Computed properties of Ta3NbMo4 (Im-3m)

This crystal was derived from Ta3Mo5 (Im-3m) by replacing 20% of the Mo by Nb in an ordered pattern.

The geometry is from r2SCAN (500 eV cutoff) under symmetry constraints. Values from the hybrid HSE06, PBEsol and the hybrid HSE12+SOC follow a separate relaxation.

Computing times, on virtual CPUs of a shared AMD EPYC server
Method | k-points | One run
r2SCAN | 9×9×9 | 37 s on 1 CPU
PBEsol | 9×9×9 | 19 s on 1 CPU
HSE06 | 7×7×7 | 30 s on 8 CPUs
HSE12+SOC | 7×7×7 | 2.3 min on 16 CPUs
One run is the wall time to compute the 8-atom cell from scratch, at fixed geometry with those k-points, plus any analysis of its bands, orbitals and charges, which differs between methods.

HSE06 tends to make a metal's bands too wide and its moments too large, so a GGA is often nearer to measurement. HSE12+SOC tends to make a metal's bands too wide and its moments too large, so a GGA is often nearer to measurement. HSE12 is a refit of the screened hybrid HSE06, with more exact exchange. The density of states is a broadened average over interpolated bands, and can be 20% or more from the value at the Fermi level itself.

The crystal is cubic, Im-3m (No. 229), with a = 6.432 Å. Its sites are Nb 2a (0, 0, 0); Mo 8c (1/4, 1/4, 1/4); Ta 6b (0, 0, 1/2).

At 0 K, PBEsol finds no imaginary vibration at the zone centre. Its r2SCAN energy of mixing from Ta3Mo5 and Ta3Nb5 in the Im-3m structure is −46 meV/atom.

Property | Method and value
Formation energy (eV/atom) | r2SCAN gives −0.177, HSE06 gives −0.189, PBEsol gives −0.173
Volume per atom (Å³) | r2SCAN gives 16.63, HSE06 gives 16.46, PBEsol gives 16.30, HSE12+SOC gives 16.46
Bulk modulus (GPa) | r2SCAN gives 238, HSE06 gives 244, PBEsol gives 245
Density of states within 0.4 eV of E_F (states/eV per atom) | r2SCAN gives 0.74, HSE06 gives 0.67, PBEsol gives 0.73, HSE12+SOC gives 0.60
Shear modulus (GPa) | r2SCAN gives 80, PBEsol gives 95
Debye temperature from elasticity (K) | r2SCAN gives 330, PBEsol gives 356

It has no band gap in r2SCAN, and the states at the Fermi level are mainly Mo d and Ta d. It has none in HSE06 or HSE12+SOC either.